Relaxed structures: Fe2B

The amount of O in Fe2B was varied, by putting it in place of one B atom in cells of 24 and 12 atoms. In each cell the atoms and the lattice relaxed.

Fe2B (I4/mcm), spin-polarized, relaxed in HSEsol:
{"group": "I4/mcm", "cell": {"a": 5.107, "c": 4.23}, "sites": [["B", "4a", 0, 0, 0.25], ["Fe", "8h", 0.1672, 0.3328, 0.5]]}

Fe2B (I4/mcm), spin-polarized, relaxed in HSE06:
{"group": "I4/mcm", "cell": {"a": 5.19, "c": 4.242}, "sites": [["B", "4a", 0, 0, 0.25], ["Fe", "8h", 0.1675, 0.3325, 0.5]]}

O substituting for B in Fe2B (I4/mcm), 12.5% O, spin-polarized, relaxed in r2SCAN:
24
Lattice="0.0006 5.0923 -4.3212 5.0942 0.0008 4.3214 5.0933 0.0013 -4.3203" pbc="T T T"
Fe 4.229 3.426 -6.436
Fe 6.758 4.229 -6.434
B 5.095 5.086 -5.092
Fe 4.225 1.662 -4.373
Fe 8.518 4.23 -4.372
Fe 5.953 3.358 -4.299
Fe 3.364 4.228 -4.302
O 5.078 0.022 -3.243
B 2.541 2.547 -3.247
B 7.64 2.546 -3.248
B 5.092 5.088 -3.244
Fe 8.454 0.861 -2.187
Fe 0.859 1.727 -2.186
Fe 4.227 3.361 -2.186
Fe 6.822 4.228 -2.187
Fe 3.424 0.866 -2.114
Fe 5.961 1.666 -2.114
B 5.093 5.089 -1.396
B 2.543 2.544 -1.076
B 7.641 2.547 -1.081
Fe 1.666 0.861 -0.051
Fe 5.954 3.427 -0.051
Fe 6.819 0.861 0.021
Fe 4.233 1.727 0.02

O substituting for B in Fe2B (I4/mcm), 25% O, spin-polarized, relaxed in r2SCAN:
{"group": "P422", "cell": {"a": 5.1, "c": 4.396}, "sites": [["B", "1b", 0, 0, 0.5], ["B", "1c", 0.5, 0.5, 0], ["B", "1d", 0.5, 0.5, 0.5], ["Fe", "8p", 0.1716, 0.3356, 0.2557], ["O", "1a", 0, 0, 0]]}

O substituting for B in Fe2B (I4/mcm), 25% O, spin-polarized, relaxed in PBEsol:
{"group": "P422", "cell": {"a": 4.974, "c": 4.357}, "sites": [["B", "1b", 0, 0, 0.5], ["B", "1c", 0.5, 0.5, 0], ["B", "1d", 0.5, 0.5, 0.5], ["Fe", "8p", 0.1713, 0.3351, 0.2542], ["O", "1a", 0, 0, 0]]}

O substituting for B in Fe2B (I4/mcm), 25% O, spin-polarized, relaxed in HSEsol:
{"group": "P422", "cell": {"a": 5.134, "c": 4.35}, "sites": [["B", "1b", 0, 0, 0.5], ["B", "1c", 0.5, 0.5, 0], ["B", "1d", 0.5, 0.5, 0.5], ["Fe", "8p", 0.1703, 0.3353, 0.2547], ["O", "1a", 0, 0, 0]]}

O substituting for B in Fe2B (I4/mcm), 25% O, spin-polarized, relaxed in HSE06:
{"group": "P422", "cell": {"a": 5.191, "c": 4.397}, "sites": [["B", "1b", 0, 0, 0.5], ["B", "1c", 0.5, 0.5, 0], ["B", "1d", 0.5, 0.5, 0.5], ["Fe", "8p", 0.1707, 0.3354, 0.255], ["O", "1a", 0, 0, 0]]}
